Computed properties of Ag4NH (I41/a)

Ag4NH was built from Li4NH (I41/a) by replacing Li by Ag.

Method
The geometry is from PBEsol (our DFT code, 420 eV cutoff) under symmetry constraints. Values from the machine-learned potential MACE-MPA-0 follow a separate relaxation.

Computing times, on virtual CPUs of a shared Intel Xeon (Granite Rapids) server
Method | k-points | One run
PBEsol (our DFT code) | 6×6×6 | 62 s on 1 CPU
MACE-MPA-0 | n/a | under 1 s on 1 CPU
One run is the wall time to compute the 12-atom cell from scratch, at fixed geometry with those k-points, plus any analysis of its bands, orbitals and charges, which differs between methods.

A machine-learned potential finds that this structure, once disturbed, distorts and gains at least 26 meV per atom.

Properties
Method | Formation energy (eV/atom) | Volume per atom (Å³) | Highest TO phonon at Γ (cm⁻¹)
PBEsol | 0.586 | 13.34 | 1024
MACE-MPA-0 | 0.599 | 14.69 | 882

It has no band gap in PBEsol. Local-orbital LDA in the program SIESTA disagrees on the formation energy, giving 0.421 eV/atom. PBE+D3 in the program VASP has no result, as its relaxation didn't settle in 14 steps.

Stability
At 0 K, PBEsol finds it unstable, with imaginary vibration at the zone centre (down to 53i cm⁻¹). In PBEsol it is unstable against its elements.

Structure
The crystal is tetragonal (I41/a). Its primitive cell in POSCAR format:
Ag4NH
1.0
-5.7746 2.6322 2.6322
-5.7746 -2.6322 -2.6322
5.7746 -2.6322 2.6322
H Ag N
2 8 2
Direct
0 0 0
0.75 0.25 0.5
0.2423 0.3372 0.4417
0.5506 0.4923 0.4051
0.0872 0.1454 0.5949
0.8954 0.8006 0.5583
0.5077 0.9128 0.0583
0.1994 0.7577 0.0949
0.6628 0.1046 0.9051
0.8546 0.4494 0.9417
0.5 0.5 0
0.25 0.75 0.5

Ag has 1 H at 1.86 and 2 N at 2.25 to 2.59 Å.